Relaxed structures: MgCdZnO3

In MgCdZnO3, one Cd atom in 5 was replaced by Cu or Sb. All runs used one cell of 30 atoms, in which the atoms and the lattice relaxed.

Cu substituting for Cd in MgCdZnO3 (Imm2), 1 in 5, spin-polarized, relaxed in PBE (VASP):
30
Lattice="-6.6155 -3.2353 0 3.4407 -6.736 0 -5.0281 1.7503 7.2081" pbc="T T T"
Cd -3.214 -6.727 0.011
Cd 0.211 -6.644 0.005
Cd -3.386 -3.328 0.005
Cu -6.616 -3.235 0.011
Cd 0.039 -3.244 0.011
O -3.256 -8.469 1.372
O -3.264 -5.015 1.432
O 0.089 -4.957 1.432
O -6.535 -4.738 1.372
O -3.308 -1.618 1.419
Mg -4.87 -8.274 2.521
Mg -1.587 -4.986 2.485
Mg -4.921 -4.932 2.521
Mg -5.003 -1.642 2.465
Mg -1.612 -1.593 2.465
O -1.591 -6.686 3.531
O -1.584 -3.286 3.531
O -4.895 -6.603 3.628
O -4.934 -3.271 3.61
O -8.297 -3.199 3.61
Zn -6.592 -6.617 4.729
Zn -3.199 -6.589 4.729
Zn -3.238 -3.27 4.68
Zn -6.616 -3.235 4.719
Zn -3.377 0.035 4.68
O -6.538 -4.925 5.81
O -3.308 -1.618 5.792
O -6.693 -1.546 5.81
O -3.065 -4.895 5.856
O -10.166 -1.576 5.856

Sb substituting for Cd in MgCdZnO3 (Imm2), 1 in 5, relaxed in PBE (VASP):
30
Lattice="-6.7544 -3.3956 0.091 3.3919 -6.8204 -0.064 -5.1796 1.7283 7.3118" pbc="T T T"
Cd -3.342 -6.749 0.036
Cd 0.001 -6.779 0.074
Sb -6.555 -3.359 0.169
O -0.133 -1.612 1.384
O -3.523 -8.564 1.477
O -3.467 -5.088 1.487
O -0.078 -5.063 1.51
O -3.497 -1.709 1.511
Mg -1.807 -1.701 2.549
Mg -5.117 -5.078 2.595
Mg -1.777 -5.089 2.552
Mg -5.148 -1.696 2.632
Mg -5.163 -8.482 2.663
O -1.8 -6.807 3.587
O -1.783 -3.388 3.612
O -5.104 -6.742 3.669
O -8.51 -3.409 3.688
O -5.131 -3.409 3.69
Zn -3.449 -0.034 4.695
Zn -6.813 -6.752 4.763
Zn -3.416 -6.804 4.775
Zn -6.832 -3.397 4.822
Zn -3.426 -3.365 4.773
O -6.82 -8.519 5.707
O -3.483 -1.686 5.849
O -6.818 -5.099 5.899
O -6.877 -1.676 5.885
O -3.251 -5.088 6.093
Cd -8.556 -1.655 7.332
Cd -5.174 -1.74 7.299
